Computed properties of Pt5Pd3 (P4/mmm)

The starting structure is a calculated one from the Alexandria database (agm003290324).

Method
Our DFT code relaxed the cell in r2SCAN, with our DFT code's soft PAW datasets, plane waves to 500 eV, Gaussian smearing of 0.1 eV. That geometry also served for the hybrid HSE06 (our DFT code). A copy was also relaxed with PBEsol (our DFT code) and the machine-learned potential MACE-MPA-0.

Computing times, on virtual CPUs of a shared AMD EPYC server
Method | k-points | One run
r2SCAN (our DFT code) | 14×14×3 | 79 s on 1 CPU
r2SCAN (VASP) | 14×14×3 | not given
PBEsol (our DFT code) | 14×14×3 | 47 s on 1 CPU
r2SCAN+rVV10 (our DFT code) | 14×14×3 | 40 s on 1 CPU
HSE06 (our DFT code) | 13×13×3 | 40 s on 12 CPUs
HSEsol (our DFT code) | 13×13×3 | 68 s on 12 CPUs
MACE-MPA-0 | n/a | under 1 s on 1 CPU
One run is the wall time to compute the 8-atom cell from scratch, at fixed geometry with those k-points, plus any analysis of its bands, orbitals and charges, which differs between methods.

HSE06 tends to make a metal's bands too wide and its moments too large, so a GGA is often nearer to measurement. The density of states is a broadened average over interpolated bands, and can be 20% or more from the value at the Fermi level itself.

Structure
data_Pt5Pd3
_symmetry_space_group_name_H-M 'P4/mmm'
_symmetry_Int_Tables_number 123
_cell_length_a 2.776
_cell_length_b 2.776
_cell_length_c 15.68
_cell_angle_alpha 90
_cell_angle_beta 90
_cell_angle_gamma 90
loop_
_atom_site_label
_atom_site_fract_x
_atom_site_fract_y
_atom_site_fract_z
Pd1 0 0 0
Pd2 0.5 0.5 0.3753
Pt1 0 0 0.5
Pt2 0 0 0.2507
Pt3 0.5 0.5 0.1247

Properties
Property | r2SCAN | HSE06 | PBEsol | MACE-MPA-0
Formation energy (eV/atom) | −0.026 | n/a | −0.024 | −0.024
Volume per atom (Å³) | 15.11 | n/a | 14.81 | 15.53
Bulk modulus (GPa) | n/a | n/a | 258 | 214
Density of states at E_F (states/eV per atom) | 1.79 | 1.26 | 1.85 | n/a
Shear modulus (GPa) | n/a | n/a | 69 | 58
Debye temperature from elasticity (K) | n/a | n/a | 266 | 247
Highest phonon at Γ (cm⁻¹) | n/a | n/a | 212 | 193

It has no band gap in r2SCAN, and the states at the Fermi level are mainly Pt d and Pd d. It has none in HSE06 or HSEsol either.

Stability
At 0 K, PBEsol finds no imaginary vibration at the zone centre.